Relaxed structures: CuCl

Films of CuCl with (10-10) faces were cut to different thicknesses. Each has the bulk's composition, and bare surfaces. The in-plane lattice was held at the bulk's, and all atoms relaxed.

The (10-10) surface of CuCl (P63mc), 6.6 Å film, relaxed in PBE (GPAW):
8
Lattice="3.8303 0 0 0 6.34 0 0 0 17.4121" pbc="T T F"
Cl 1.915 0.032 6.779
Cl 0 2.976 7.22
Cu 1.915 4.245 7.43
Cu 0 0.672 8.033
Cu 0 3.842 9.379
Cu 1.915 1.075 9.982
Cl 0 6.146 10.192
Cl 1.915 3.202 10.633

The (10-10) surface of CuCl (P63mc), 9.9 Å film, relaxed in PBE (GPAW):
12
Lattice="3.8303 0 0 0 6.34 0 0 0 20.7211" pbc="T T F"
Cl 1.915 0.041 6.387
Cu 1.915 4.359 7.405
Cl 0 2.982 7.472
Cu 0 0.005 7.698
Cu 0 4.323 9.319
Cl 0 0.178 10.019
Cl 1.915 3.348 10.702
Cu 1.915 1.153 11.402
Cu 1.915 3.175 13.023
Cl 1.915 6.152 13.249
Cu 0 1.189 13.316
Cl 0 3.211 14.334

The (10-10) surface of CuCl (P63mc), 13.2 Å film, relaxed in PBE (GPAW):
16
Lattice="3.8303 0 0 0 6.34 0 0 0 24.0302" pbc="T T F"
Cl 1.915 6.272 6.376
Cu 1.915 4.268 7.439
Cl 0 2.882 7.511
Cu 0 6.237 7.68
Cu 0 4.25 9.338
Cl 0 0.142 10.009
Cl 1.915 3.379 10.789
Cu 1.915 1.099 11.093
Cu 1.915 4.269 12.937
Cl 1.915 0.209 13.242
Cl 0 3.312 14.021
Cu 0 1.08 14.692
Cu 0 3.067 16.35
Cl 0 6.052 16.52
Cu 1.915 1.098 16.591
Cl 1.915 3.102 17.654
